Relaxed structures: Ir

Biaxial strain was applied to pure Ir in the (11-20) plane. Positive strain is tensile. The atoms and the rest of the lattice relaxed, so that the only stress is the imposed one.

Ir (P63/mmc), -3% biaxial strain in the (11-20) plane, relaxed in PBE (Quantum ESPRESSO):
{"group": "Cmcm", "cell": {"a": 2.826, "b": 4.617, "c": 4.312}, "sites": [["Ir", "4c", 0, 0.3306, 0.75]]}

Ir (P63/mmc), -1.5% biaxial strain in the (11-20) plane, relaxed in PBE (Quantum ESPRESSO):
{"group": "Cmcm", "cell": {"a": 2.781, "b": 4.688, "c": 4.379}, "sites": [["Ir", "4c", 0, 0.332, 0.75]]}

Ir (P63/mmc), +1.5% biaxial strain in the (11-20) plane, relaxed in PBE (Quantum ESPRESSO):
{"group": "Cmcm", "cell": {"a": 2.721, "b": 4.831, "c": 4.512}, "sites": [["Ir", "4c", 0, 0.3343, 0.25]]}

Ir (P63/mmc), +3% biaxial strain in the (11-20) plane, relaxed in PBE (Quantum ESPRESSO):
{"group": "Cmcm", "cell": {"a": 2.698, "b": 4.903, "c": 4.579}, "sites": [["Ir", "4c", 0, 0.3347, 0.25]]}

Ir (P63/mmc), +3% biaxial strain in the (11-20) plane, other dimensions held, relaxed in PBE (Quantum ESPRESSO):
{"group": "Cmcm", "cell": {"a": 2.748, "b": 4.903, "c": 4.579}, "sites": [["Ir", "4c", 0, 0.3341, 0.25]]}
